Relaxed structures: La2O3

In strained La2O3, one O atom in 24 (4-fold site) was replaced by N or Cl. All runs used one cell of 40 atoms, in which the atoms and the lattice normal to the strained plane relaxed.

N substituting for O (4-fold site) in La2O3 (C2/m), under -2.4% of biaxial strain in the (10-10) plane, 1 in 24, spin-polarized, relaxed in LDA:
40
Lattice="0 -5.7372 6.8783 0 -5.8702 -6.9926 7.5831 -5.8037 -0.0572" pbc="T T T"
O 5.695 -9.669 -5.883
La 1.923 -7.245 -5.943
N 0 -7.717 -4.768
La 3.79 -10.248 -4.657
O 3.798 -7.881 -4.677
La 0 -4.511 -4.603
O 5.643 -11.623 -3.524
O 1.94 -5.82 -3.466
O 0 -9.531 -2.463
O 3.778 -9.595 -2.414
La 0 -7.192 -2.391
La 3.785 -7.232 -2.429
O 0 -3.843 -2.353
O 5.693 -13.64 -1.249
La 1.867 -10.204 -1.221
La 5.675 -10.226 -1.201
O 5.682 -7.871 -1.227
O 1.89 -7.836 -1.192
La 1.908 -4.422 -1.143
O 3.769 -11.634 -0.116
O 3.814 -5.831 -0.059
O 0 -5.796 0.002
La 5.701 -13.025 1.005
O 5.667 -9.552 1.046
La 5.66 -7.178 0.993
O 1.888 -9.603 1.053
La 1.882 -7.221 1.062
O 1.916 -3.749 1.103
La 3.793 -10.182 2.279
O 0 -7.872 2.261
O 3.785 -7.815 2.258
La 0 -4.358 2.293
O 5.707 -11.577 3.349
O 1.876 -5.774 3.406
O 3.805 -9.529 4.521
La 0 -7.185 4.501
La 3.798 -7.166 4.506
La 5.716 -10.137 5.714
O 1.901 -7.805 5.708
O 0 -5.712 6.719

Cl substituting for O (4-fold site) in La2O3 (C2/m), under -2.4% of biaxial strain in the (10-10) plane, 1 in 24, relaxed in LDA:
40
Lattice="0 -5.6552 7.0227 0 -5.9534 -7.2762 7.5831 -5.8043 -0.1267" pbc="T T T"
La 2.097 -7.298 -6.501
O 5.702 -9.872 -6.134
O 3.74 -7.915 -4.96
La 3.728 -10.287 -4.913
Cl 0 -7.578 -4.821
La 0 -4.562 -4.598
O 5.666 -11.563 -3.499
O 1.917 -5.759 -3.372
O 3.669 -9.635 -2.667
La 3.691 -7.273 -2.71
O 0 -9.535 -2.648
O 0 -3.836 -2.363
La 0 -7.141 -2.16
O 5.583 -7.846 -1.488
La 5.596 -10.207 -1.369
O 5.641 -13.693 -1.344
La 1.847 -10.194 -1.327
O 1.942 -7.889 -1.217
La 1.987 -4.402 -1.242
O 3.853 -11.601 -0.278
O 3.73 -5.797 -0.151
O 0 -5.922 -0.026
La 5.486 -7.149 0.648
La 5.72 -13.081 0.918
O 5.731 -9.478 0.922
O 1.881 -9.723 1.015
La 1.863 -7.277 1.045
O 1.853 -3.674 1.049
La 3.855 -10.138 2.237
O 3.843 -7.766 2.189
O 0 -7.892 2.294
La 0 -4.417 2.345
O 5.741 -11.576 3.135
O 1.843 -5.771 3.262
La 3.892 -7.124 4.439
O 3.914 -9.486 4.482
La 0 -7.14 4.53
O 2 -7.697 5.661
La 5.736 -10.045 5.823
O 0 -5.798 6.699
